Relaxed structures: Au3Ga

The crystal structure of Au3Ga was changed from Immm to Pnma or R3. The composition was held, and the atoms and the lattice relaxed within each structure's symmetry.

Au3Ga (Pnma), relaxed in PBEsol (GPAW):
{"group": "Pnma", "cell": {"a": 5.368, "b": 7.572, "c": 6.893}, "sites": [["Au", "4c", 0.0452, 0.75, 0.1782], ["Au", "8d", 0.226, 0.0551, 0.375], ["Ga", "4c", 0.1748, 0.75, 0.5719]]}
